Crystal record: La3RuSn (P21/m)

The starting structure is a calculated one from the Alexandria database (agm003136727).

We optimised the atoms and lattice with plane-wave PBEsol in our DFT code, keeping the symmetry. We then ran the hybrid HSE06 (our DFT code) on the result. For comparison we relaxed it with the machine-learned potential MACE-MPA-0.

Computing times, on virtual CPUs of a shared AMD EPYC server
Method | k-points | One run
PBEsol (our DFT code) | 6×4×5 | 84 s on 1 CPU
r2SCAN (VASP) | 6×4×5 | not given
HISS (our DFT code) | 6×4×5 | 1.8 min on 6 CPUs
HSE06 (our DFT code) | 6×4×5 | 1.8 min on 6 CPUs
MACE-MPA-0 | n/a | under 1 s on 1 CPU
One run is the wall time to compute the 10-atom cell from scratch, at fixed geometry with those k-points, plus any analysis of its bands, orbitals and charges, which differs between methods.

HSE06 tends to make a metal's bands too wide and its moments too large, so a GGA is often nearer to measurement. The density of states is a broadened average over interpolated bands, and can be 20% or more from the value at the Fermi level itself.

The crystal is monoclinic (P21/m). Its primitive cell in JSON:
{"lattice_angstrom": [[5.9268, 0.0, -0.0731], [0.0, 7.2352, 0.0], [-2.9368, 0.0, 6.6219]], "species": ["Ru", "Ru", "Sn", "Sn", "La", "La", "La", "La", "La", "La"], "fractional": [[0.6524, 0.25, 0.0142], [0.3476, 0.75, 0.9858], [0.7644, 0.25, 0.6781], [0.2356, 0.75, 0.3219], [0.1675, 0.25, 0.1591], [0.8325, 0.75, 0.8409], [0.2847, 0.0183, 0.7132], [0.7153, 0.9817, 0.2868], [0.7153, 0.5183, 0.2868], [0.2847, 0.4817, 0.7132]]}

Formation energy (eV/atom): PBEsol gives −0.485, MACE-MPA-0 gives −0.510
Volume per atom (Å³): PBEsol gives 28.24, MACE-MPA-0 gives 29.54
Bulk modulus (GPa): PBEsol gives 47, MACE-MPA-0 gives 38
Density of states at E_F (states/eV per atom): PBEsol gives 0.82, HSE06 gives 0.61
Shear modulus (GPa): PBEsol gives 17, MACE-MPA-0 gives 15
Debye temperature from elasticity (K): PBEsol gives 165, MACE-MPA-0 gives 154

It has no band gap in PBEsol. It has none in HISS or HSE06 either.

At 0 K, PBEsol finds no imaginary vibration at the zone centre.